Ta2WMoS8 (Cm)

The starting structure is that of MoS2 (P6_3/mmc), with 1/2 of the Mo replaced by Ta and 1/4 of the Mo replaced by W in one ordered arrangement.

VASP relaxed the cell in PBE+D3(BJ), with PBE PAW potentials (S, Mo_sv, Ta_pv, W_sv), a 450 eV cutoff, Gaussian smearing of 0.1 eV.

Computing times, on virtual CPUs of a shared server
Method | k-points | One run
PBE+D3(BJ) (VASP) | 9×6×9 | 3.1 min on 8 CPUs
r2SCAN (VASP) | 9×6×9 | 4.1 min on 16 CPUs
One run is the wall time to compute the 12-atom cell from scratch, at fixed geometry with those k-points, plus any analysis of its bands, orbitals and charges, which differs between methods.

The density of states is a broadened average over interpolated bands, and can be 20% or more from the value at the Fermi level itself. The formation energy's elemental references include the S8 molecule. The k-mesh alone can make changes of about 3% in the density of states, so its trend here is hardly resolved.

data_Ta2WMoS8
_symmetry_space_group_name_H-M 'Cm'
_symmetry_Int_Tables_number 8
_cell_length_a 24.548
_cell_length_b 3.233
_cell_length_c 5.606
_cell_angle_alpha 90
_cell_angle_beta 103.07
_cell_angle_gamma 90
loop_
_atom_site_label
_atom_site_fract_x
_atom_site_fract_y
_atom_site_fract_z
S1 0.1895 0 0.5175
S2 0.3104 0 0.9823
S3 0.0603 0 0.3893
S4 0.4398 0 0.1109
S5 0.6905 0 0.0269
S6 0.8092 0 0.4728
S7 0.5595 0 0.8972
S8 0.9409 0 0.6031
Mo1 0.6249 0 0.2905
Ta1 0.3751 0 0.7051
Ta2 0.1249 0 0.7935
W1 0.8751 0 0.211

Property | PBE+D3(BJ)
Formation energy (eV/atom) | −1.062
Volume per atom (Å³) | 18.06
Density of states within 0.4 eV of E_F (states/eV per atom) | 0.41

It has no band gap in PBE+D3(BJ), and the states at the Fermi level are mainly Ta d, S p and Mo d.